Relaxed structures: CaCu2O3

In CaCu2O3, one Ca atom in 8 was replaced by In or La. All runs used one cell of 48 atoms, in which the atoms and the lattice relaxed.

In substituting for Ca in CaCu2O3 (Pmmn), 1 in 8, relaxed in r2SCAN:
{"group": "Amm2", "cell": {"a": 9.993, "b": 8.215, "c": 14.099}, "sites": [["Ca", "2a", 0, 0, 0.2189], ["Ca", "2a", 0, 0, 0.4692], ["Ca", "2a", 0, 0, 0.7228], ["Ca", "4e", 0.5, 0.2492, 0.7804], ["Ca", "4e", 0.5, 0.2497, 0.0306], ["Cu", "4c", 0.3308, 0, 0.9118], ["Cu", "4c", 0.3332, 0, 0.6562], ["Cu", "4c", 0.3338, 0, 0.1556], ["Cu", "4c", 0.3351, 0, 0.4074], ["Cu", "8f", 0.163, 0.2474, 0.3444], ["Cu", "8f", 0.1644, 0.2499, 0.5898], ["In", "2a", 0, 0, 0.9738], ["O", "2b", 0.5, 0, 0.2153], ["O", "2b", 0.5, 0, 0.4673], ["O", "2b", 0.5, 0, 0.7145], ["O", "2b", 0.5, 0, 0.9652], ["O", "4c", 0.1532, 0, 0.8636], ["O", "4c", 0.1617, 0, 0.5998], ["O", "4c", 0.1634, 0, 0.0946], ["O", "4c", 0.1666, 0, 0.348], ["O", "4d", 0, 0.2411, 0.0239], ["O", "4d", 0, 0.2476, 0.2813], ["O", "8f", 0.3316, 0.2485, 0.6507], ["O", "8f", 0.3321, 0.2496, 0.4018]]}

In substituting for Ca in CaCu2O3 (Pmmn), 1 in 8, relaxed in PBEsol:
{"group": "Amm2", "cell": {"a": 9.908, "b": 8.194, "c": 14.153}, "sites": [["Ca", "2a", 0, 0, 0.2778], ["Ca", "2a", 0, 0, 0.5308], ["Ca", "2a", 0, 0, 0.7812], ["Ca", "4e", 0.5, 0.2496, 0.2197], ["Ca", "4e", 0.5, 0.2498, 0.4694], ["Cu", "4c", 0.3318, 0, 0.0878], ["Cu", "4c", 0.3339, 0, 0.3434], ["Cu", "4c", 0.3347, 0, 0.8447], ["Cu", "4c", 0.3354, 0, 0.5925], ["Cu", "8f", 0.1627, 0.2476, 0.6559], ["Cu", "8f", 0.1642, 0.25, 0.9101], ["In", "2a", 0, 0, 0.0272], ["O", "2b", 0.5, 0, 0.0324], ["O", "2b", 0.5, 0, 0.2836], ["O", "2b", 0.5, 0, 0.5317], ["O", "2b", 0.5, 0, 0.7836], ["O", "4c", 0.1543, 0, 0.1373], ["O", "4c", 0.1618, 0, 0.3999], ["O", "4c", 0.1635, 0, 0.905], ["O", "4c", 0.1662, 0, 0.6515], ["O", "4d", 0, 0.2416, 0.9762], ["O", "4d", 0, 0.2479, 0.7197], ["O", "8f", 0.3321, 0.2484, 0.3497], ["O", "8f", 0.3326, 0.2498, 0.0987]]}

La substituting for Ca in CaCu2O3 (Pmmn), 1 in 8, relaxed in r2SCAN:
{"group": "Amm2", "cell": {"a": 10.225, "b": 8.183, "c": 14.17}, "sites": [["Ca", "2a", 0, 0, 0.2266], ["Ca", "2a", 0, 0, 0.4718], ["Ca", "2a", 0, 0, 0.7176], ["Ca", "4e", 0.5, 0.2482, 0.2771], ["Ca", "4e", 0.5, 0.249, 0.5279], ["Cu", "4c", 0.3353, 0, 0.1549], ["Cu", "4c", 0.3356, 0, 0.4048], ["Cu", "4c", 0.3366, 0, 0.6561], ["Cu", "4c", 0.3397, 0, 0.9036], ["Cu", "8f", 0.1666, 0.2477, 0.5976], ["Cu", "8f", 0.1685, 0.2478, 0.3423], ["La", "2a", 0, 0, 0.9671], ["O", "2b", 0.5, 0, 0.2096], ["O", "2b", 0.5, 0, 0.4604], ["O", "2b", 0.5, 0, 0.7131], ["O", "2b", 0.5, 0, 0.9645], ["O", "4c", 0.164, 0, 0.1044], ["O", "4c", 0.1654, 0, 0.3525], ["O", "4c", 0.1677, 0, 0.6021], ["O", "4c", 0.1731, 0, 0.8468], ["O", "4d", 0, 0.2452, 0.7915], ["O", "4d", 0, 0.247, 0.5425], ["O", "8f", 0.3357, 0.2496, 0.6485], ["O", "8f", 0.3359, 0.2482, 0.3969]]}

La substituting for Ca in CaCu2O3 (Pmmn), 1 in 8, relaxed in PBEsol:
{"group": "Amm2", "cell": {"a": 10.06, "b": 8.185, "c": 14.282}, "sites": [["Ca", "2a", 0, 0, 0.2826], ["Ca", "2a", 0, 0, 0.5286], ["Ca", "2a", 0, 0, 0.7746], ["Ca", "4e", 0.5, 0.2485, 0.7222], ["Ca", "4e", 0.5, 0.2491, 0.4717], ["Cu", "4c", 0.336, 0, 0.5945], ["Cu", "4c", 0.336, 0, 0.8441], ["Cu", "4c", 0.3372, 0, 0.3429], ["Cu", "4c", 0.3397, 0, 0.0953], ["Cu", "8f", 0.1661, 0.2476, 0.4034], ["Cu", "8f", 0.1672, 0.2479, 0.6584], ["La", "2a", 0, 0, 0.0324], ["O", "2b", 0.5, 0, 0.0327], ["O", "2b", 0.5, 0, 0.2832], ["O", "2b", 0.5, 0, 0.5363], ["O", "2b", 0.5, 0, 0.7865], ["O", "4c", 0.1639, 0, 0.8965], ["O", "4c", 0.1648, 0, 0.6479], ["O", "4c", 0.1678, 0, 0.3981], ["O", "4c", 0.1719, 0, 0.1529], ["O", "4d", 0, 0.246, 0.2132], ["O", "4d", 0, 0.2466, 0.4609], ["O", "8f", 0.3355, 0.248, 0.6027], ["O", "8f", 0.3361, 0.2496, 0.8512]]}
